Computed properties of NbZn2 (P6/mmm)

This crystal was derived from NbAu2 (P6/mmm) by replacing Au by Zn.

r2SCAN: meta-GGA DFT (our DFT code), gave the structure
HSE06: hybrid DFT (our DFT code), relaxed for itself

Computing times, on virtual CPUs of a shared AMD EPYC server
Method | k-points | One run
r2SCAN (our DFT code) | 9×9×14 | 16 s on 1 CPU
r2SCAN+rVV10 (VASP) | 9×9×14 | not given
MS-PBEl (VASP) | 9×9×14 | not given
HSE06 (our DFT code) | 7×7×11 | 26 s on 2 CPUs
HISS+SOC (our DFT code) | 7×7×11 | 87 s on 6 CPUs
PBEsol+DMFT (w2dynamics) | 20×18×18 | not given
One run is the wall time to compute the 3-atom cell from scratch, at fixed geometry with those k-points, plus any analysis of its bands, orbitals and charges, which differs between methods. DMFT's k-points and times are for primitive cells, which can have fewer atoms, and one run covers its bands and all the iterations of its loop.

The plasma energy is the unscreened one, from the bands' slopes on the Fermi surface, which was sampled on a fine grid of its own, and not on the k-mesh. It is not the plasmon's energy, which is shifted by transitions between bands. Among metals that have been measured, Drude fits to optical data mostly come within 10% of such values for simple and noble metals. They are up to about 40% lower for transition metals and their compounds, and lower still for strongly correlated ones. The mean over directions is a root mean square, and can be far from the value in any one direction: here the values in the basal plane and along c differ by a factor of up to 2.5. The resistivity is only the part that phonons cause in a perfect, ordered crystal, by the Boltzmann equation with harmonic phonons and no thermal expansion. In tests, half of 74 compounds measured 1.1 to 2 times r2SCAN's value, or 1.2 to 2.1 times PBEsol's, in part from their defects. A quarter measured more, carbides often several times as much, and a few about a third less than was computed. The mean over directions is the inverse of the mean conductivity, and is near a polycrystal's value. HSE06 tends to make a metal's bands too wide and its moments too large, so a GGA is often nearer to measurement.

The crystal is hexagonal (P6/mmm). Its primitive cell in extended XYZ format, in Å:
3
Lattice="4.2078 0 0 -2.1039 3.6441 0 0 0 2.9799" pbc="T T T"
Nb 0 0 0
Zn 0 2.429 1.49
Zn 2.104 1.215 1.49

Method | Formation energy (eV/atom) | Volume per atom (Å³) | Resistivity from phonons at 300 K (mean over directions), in μΩ cm | Drude plasma energy (mean over directions), in eV
r2SCAN | −0.082 | 15.23 | 33.6 | 3.37
HSE06 | −0.037 | 15.42 | n/a | n/a

It has no band gap in r2SCAN, and the states at the Fermi level are mainly Nb d. It has none in HSE06 or HISS+SOC either. Dynamical mean-field theory (PBEsol+DMFT in w2dynamics; U = 3 eV and J = 0.48 eV on Nb d) describes the paramagnet at 600 K. Such results depend on U and J. The paramagnet is a Fermi liquid. It has a mass enhancement of 1.1 and no large unscreened d moment.

At 0 K, r2SCAN finds no imaginary vibration in a supercell of 135 atoms.